Relaxed structures: InAlPAs

In InAlPAs, every P atom was replaced by N or Sb. Each began in the structure of InAlPAs, and the atoms and the lattice relaxed within its symmetry.

InAlNAs (P3m1), unstable to distortion according to a learned potential, relaxed in r2SCAN (VASP):
{"group": "P3m1", "cell": {"a": 3.726, "c": 18.774}, "sites": [["Al", "1a", 0, 0, 0.1529], ["Al", "1a", 0, 0, 0.5185], ["Al", "1b", "1/3", "2/3", 0.3365], ["As", "1a", 0, 0, 0.3879], ["As", "1b", "1/3", "2/3", 0.2063], ["As", "1b", "1/3", "2/3", 0.878], ["In", "1a", 0, 0, 0.8058], ["In", "1b", "1/3", "2/3", 0.0202], ["In", "1b", "1/3", "2/3", 0.658], ["N", "1a", 0, 0, 0.0527], ["N", "1a", 0, 0, 0.6913], ["N", "1b", "1/3", "2/3", 0.542]]}

InAlNAs (P3m1), unstable to distortion according to a learned potential, relaxed in PBEsol (Quantum ESPRESSO):
{"group": "P3m1", "cell": {"a": 3.708, "c": 18.787}, "sites": [["Al", "1a", 0, 0, 0.1517], ["Al", "1a", 0, 0, 0.5206], ["Al", "1b", "1/3", "2/3", 0.3365], ["As", "1a", 0, 0, 0.3895], ["As", "1b", "1/3", "2/3", 0.2064], ["As", "1b", "1/3", "2/3", 0.8776], ["In", "1a", 0, 0, 0.8047], ["In", "1b", "1/3", "2/3", 0.0196], ["In", "1b", "1/3", "2/3", 0.6585], ["N", "1a", 0, 0, 0.0511], ["N", "1a", 0, 0, 0.6908], ["N", "1b", "1/3", "2/3", 0.543]]}

InAlSbAs (P3m1), relaxed in r2SCAN (VASP):
{"group": "P3m1", "cell": {"a": 4.316, "c": 21.47}, "sites": [["Al", "1a", 0, 0, 0.183], ["Al", "1a", 0, 0, 0.4805], ["Al", "1b", "1/3", "2/3", 0.3311], ["As", "1a", 0, 0, 0.3649], ["As", "1b", "1/3", "2/3", 0.2157], ["As", "1b", "1/3", "2/3", 0.8822], ["In", "1a", 0, 0, 0.8409], ["In", "1b", "1/3", "2/3", 0.0049], ["In", "1b", "1/3", "2/3", 0.6552], ["Sb", "1a", 0, 0, 0.0587], ["Sb", "1a", 0, 0, 0.709], ["Sb", "1b", "1/3", "2/3", 0.5238]]}

InAlSbAs (P3m1), relaxed in PBEsol (Quantum ESPRESSO):
{"group": "P3m1", "cell": {"a": 4.301, "c": 21.346}, "sites": [["Al", "1a", 0, 0, 0.184], ["Al", "1a", 0, 0, 0.4803], ["Al", "1b", "1/3", "2/3", 0.3317], ["As", "1a", 0, 0, 0.3643], ["As", "1b", "1/3", "2/3", 0.2155], ["As", "1b", "1/3", "2/3", 0.882], ["In", "1a", 0, 0, 0.8408], ["In", "1b", "1/3", "2/3", 0.0051], ["In", "1b", "1/3", "2/3", 0.6546], ["Sb", "1a", 0, 0, 0.0591], ["Sb", "1a", 0, 0, 0.7089], ["Sb", "1b", "1/3", "2/3", 0.5235]]}
